Monoclinic TiGeSi2O8 from first principles

The starting structure is that of SiO2 (P4_2/mnm), with 1/4 of the Si replaced by Ge and 1/4 of the Si replaced by Ti in one ordered arrangement.

VASP relaxed the cell in r2SCAN, with PBE PAW potentials (O, Si, Ti_sv, Ge_d), a 520 eV cutoff, Gaussian smearing of 0.1 eV. That geometry also served for G0W0@r2SCAN (VASP). A copy was also relaxed with PBEsol (VASP).

Computing times, on virtual CPUs of a shared AMD EPYC server
Method | k-points | One run
r2SCAN (VASP) | 7×11×4 | not given
r2SCAN (GPAW) | 7×11×4 | 9.2 min on 8 CPUs
PBEsol (VASP) | 7×11×4 | not given
LAK (VASP) | 7×11×4 | not given
mTASK (VASP) | 7×11×4 | not given
DD-r2SCANH (VASP) | 4×6×2 | not given
HSE06 (VASP) | 4×6×2 | not given
G0W0@r2SCAN (VASP) | 3×5×2 | not given
evGW0@PBEsol (VASP) | 3×4×1 | not given
One run is the wall time to compute the 12-atom cell from scratch, at fixed geometry with those k-points, plus any analysis of its bands, orbitals and charges, which differs between methods. One run of DD-r2SCANH (VASP) leaves out the run for its permittivity. Semilocal runs correct the energies, forces and stresses of HSE06 (VASP) for a coarse k-mesh, and a single run's time leaves them out.

The G0W0@r2SCAN gap is rough, as its basis and k-mesh aren't fully converged.

The crystal is monoclinic (Pm). Its primitive cell in POSCAR format:
TiGeSi2O8
1.0
4.337 0 -0.0021
0 2.7871 0
-0.0042 0 8.7683
O Si Ti Ge
8 2 1 1
Direct
0.294 0 0.6386
0.2048 0.5 0.902
0.6952 0 0.8361
0.819 0.5 0.5852
0.3153 0 0.1711
0.1938 0.5 0.4014
0.6948 0 0.3542
0.7813 0.5 0.1128
0.499 0.5 0.2619
0.0002 0 0.4929
0.0003 0 0.0075
0.5022 0.5 0.7363

At 0 K, the machine-learned potential MACE-MPA-0 finds no imaginary vibration in a supercell of 48 atoms.

Method | Band gap (eV) | Formation energy (eV/atom) | Volume per atom (Å³) | Harmonic-mean electron mass (m_e)
r2SCAN | 1.79 | −2.721 | 8.83 | 1.116
G0W0@r2SCAN | 3.56 | n/a | n/a | n/a
PBEsol | 1.35 | −2.610 | 8.87 | 0.993

In r2SCAN the gap is direct; the valence edge is mainly O p; the conduction edge is mainly Ti d. The self-consistent evGW0@PBEsol in the program VASP gives a band gap of 4.08 eV. Local-orbital LDA in the program SIESTA has no result, as its relaxation didn't settle in 14 steps.